Relaxed structures: ZrSi

The outermost plane of Si on both faces of a (010) film of ZrSi was replaced by C, Al or Sn. The film has 16 atoms in its cell. They relaxed, at the in-plane lattice that an earlier step gave it.

A (010) film of ZrSi, about 8 Å thick, relaxed in PBE (VASP):
16
Lattice="5.3178 0 0 0 7.0094 0 0 0 18.7046" pbc="T T F"
Si 0.539 3.263 6.444
Si 2.12 6.768 6.444
Zr 3.249 2.294 6.653
Zr 4.728 5.799 6.653
Si 3.391 0.299 8.416
Zr 0.653 1.251 8.358
Si 4.586 3.804 8.416
Zr 2.006 4.756 8.358
Zr 3.312 2.253 10.347
Si 0.732 3.205 10.288
Zr 4.665 5.758 10.347
Si 1.927 6.71 10.288
Zr 0.59 1.21 12.051
Zr 2.069 4.715 12.051
Si 3.198 0.242 12.26
Si 4.779 3.747 12.26

A (010) film of ZrSi, about 8 Å thick, with C for the outermost Si, relaxed in PBE (VASP):
16
Lattice="5.3178 0 0 0 7.0094 0 0 0 18.8169" pbc="T T F"
Zr 3.524 2.275 6.734
Zr 4.453 5.78 6.734
C 0.167 3.323 6.991
C 2.492 6.828 6.991
Zr 0.752 1.241 8.279
Zr 1.907 4.745 8.279
Si 3.468 0.362 8.561
Si 4.509 3.867 8.561
Si 0.809 3.143 10.256
Si 1.85 6.647 10.256
Zr 3.411 2.264 10.538
Zr 4.566 5.769 10.538
C 2.826 0.182 11.825
C 5.151 3.686 11.825
Zr 0.865 1.229 12.083
Zr 1.794 4.734 12.083

A (010) film of ZrSi, about 8 Å thick, with Al for the outermost Si, relaxed in PBE (VASP):
16
Lattice="5.3178 0 0 0 7.0094 0 0 0 18.8169" pbc="T T F"
Al 0.724 3.281 6.307
Al 1.935 6.786 6.307
Zr 3.387 2.248 6.637
Zr 4.589 5.753 6.637
Si 3.356 0.266 8.431
Si 4.62 3.77 8.431
Zr 0.659 1.251 8.451
Zr 1.999 4.756 8.451
Zr 3.318 2.253 10.366
Si 0.698 3.239 10.386
Zr 4.658 5.758 10.366
Si 1.961 6.744 10.386
Zr 0.728 1.257 12.18
Zr 1.931 4.762 12.18
Al 3.383 0.224 12.51
Al 4.594 3.728 12.51

A (010) film of ZrSi, about 8 Å thick, with Sn for the outermost Si, relaxed in PBE (VASP):
16
Lattice="5.3178 0 0 0 7.0094 0 0 0 18.8169" pbc="T T F"
Sn 1.076 3.323 5.919
Sn 1.582 6.828 5.919
Zr 3.645 2.153 6.568
Zr 4.332 5.658 6.568
Si 3.369 0.27 8.46
Zr 0.666 1.261 8.49
Si 4.608 3.775 8.46
Zr 1.992 4.766 8.49
Zr 3.325 2.243 10.326
Zr 4.651 5.748 10.326
Si 0.71 3.234 10.357
Si 1.949 6.739 10.357
Zr 0.986 1.352 12.249
Zr 1.673 4.857 12.249
Sn 3.735 0.182 12.898
Sn 4.241 3.686 12.898
